Relaxed structures: Fe3Co4Ge

In Fe3Co4Ge, every Ge atom was replaced by Si or Sn. Each began in the structure of Fe3Co4Ge, and the atoms and the lattice relaxed within its symmetry.

Fe3Co4Ge (P4/mmm), spin-polarized, relaxed in LAK (VASP):
{"group": "P4/mmm", "cell": {"a": 4.097, "c": 5.802}, "sites": [["Co", "4i", 0, 0.5, 0.2456], ["Fe", "1a", 0, 0, 0], ["Fe", "1b", 0, 0, 0.5], ["Fe", "1c", 0.5, 0.5, 0], ["Ge", "1d", 0.5, 0.5, 0.5]]}

Fe3Co4Sn (P4/mmm), spin-polarized, relaxed in LAK (VASP):
{"group": "P4/mmm", "cell": {"a": 4.184, "c": 5.996}, "sites": [["Co", "4i", 0, 0.5, 0.2334], ["Fe", "1a", 0, 0, 0], ["Fe", "1b", 0, 0, 0.5], ["Fe", "1c", 0.5, 0.5, 0], ["Sn", "1d", 0.5, 0.5, 0.5]]}

Fe3Co4Sn (P4/mmm), held on the lattice of Fe3Co4Ge, spin-polarized, relaxed in PBEsol (VASP):
{"group": "P4/mmm", "cell": {"a": 3.968, "c": 5.646}, "sites": [["Co", "4i", 0, 0.5, 0.2319], ["Fe", "1a", 0, 0, 0], ["Fe", "1b", 0, 0, 0.5], ["Fe", "1c", 0.5, 0.5, 0], ["Sn", "1d", 0.5, 0.5, 0.5]]}
